Relaxed structures: ScZr2Al

One point defect at a time was put into ScZr2Al: Zr vacancy; N interstitial. The perfect cell has 32 atoms. Its lattice was held, and the atoms relaxed.

ScZr2Al (P4/mmm), relaxed in r2SCAN:
{"group": "P4/mmm", "cell": {"a": 4.377, "c": 4.381}, "sites": [["Al", "1c", 0.5, 0.5, 0], ["Sc", "1a", 0, 0, 0], ["Zr", "2e", 0, 0.5, 0.5]]}

A neutral Zr vacancy in ScZr2Al (P4/mmm), 32-atom cell, relaxed in r2SCAN:
{"group": "Fmmm", "cell": {"a": 8.762, "b": 17.506, "c": 17.506}, "sites": [["Al", "16k", 0.25, 0.1239, 0.25], ["Al", "16o", 0.2466, 0.1282, 0], ["Sc", "16j", 0.25, 0.25, 0.1251], ["Sc", "16n", 0.2386, 0, 0.3802], ["Zr", "4a", 0, 0, 0], ["Zr", "8c", 0, 0.25, 0.25], ["Zr", "8h", 0, 0.249, 0.5], ["Zr", "8i", 0, 0, 0.2481], ["Zr", "16m", 0, 0.123, 0.1241], ["Zr", "16m", 0, 0.1261, 0.3762]]}

A neutral Zr vacancy in ScZr2Al (P4/mmm), 32-atom cell, relaxed in PBEsol:
{"group": "Fmmm", "cell": {"a": 8.653, "b": 17.315, "c": 17.315}, "sites": [["Al", "16k", 0.25, 0.1238, 0.25], ["Al", "16o", 0.2476, 0.128, 0], ["Sc", "16j", 0.25, 0.25, 0.1251], ["Sc", "16n", 0.2388, 0, 0.3803], ["Zr", "4a", 0, 0, 0], ["Zr", "8c", 0, 0.25, 0.25], ["Zr", "8h", 0, 0.2493, 0.5], ["Zr", "8i", 0, 0, 0.248], ["Zr", "16m", 0, 0.1231, 0.1241], ["Zr", "16m", 0, 0.1258, 0.3758]]}

A neutral N interstitial in ScZr2Al (P4/mmm), 32-atom cell, relaxed in r2SCAN:
{"group": "I4/mmm", "cell": {"a": 12.379, "c": 8.762}, "sites": [["Al", "16n", 0, 0.2498, 0.2512], ["N", "2b", 0, 0, 0.5], ["Sc", "4d", 0, 0.5, 0.25], ["Sc", "4e", 0, 0, 0.2493], ["Sc", "8f", 0.25, 0.25, 0.25], ["Zr", "8h", 0.1262, 0.1262, 0], ["Zr", "8h", 0.1268, 0.1268, 0.5], ["Zr", "16l", 0.1233, 0.3743, 0]]}

A neutral N interstitial in ScZr2Al (P4/mmm), 32-atom cell, relaxed in PBEsol:
{"group": "I4/mmm", "cell": {"a": 12.244, "c": 8.653}, "sites": [["Al", "16n", 0, 0.2498, 0.2512], ["N", "2b", 0, 0, 0.5], ["Sc", "4d", 0, 0.5, 0.25], ["Sc", "4e", 0, 0, 0.2486], ["Sc", "8f", 0.25, 0.25, 0.25], ["Zr", "8h", 0.1264, 0.1264, 0], ["Zr", "8h", 0.127, 0.127, 0.5], ["Zr", "16l", 0.1231, 0.3742, 0]]}
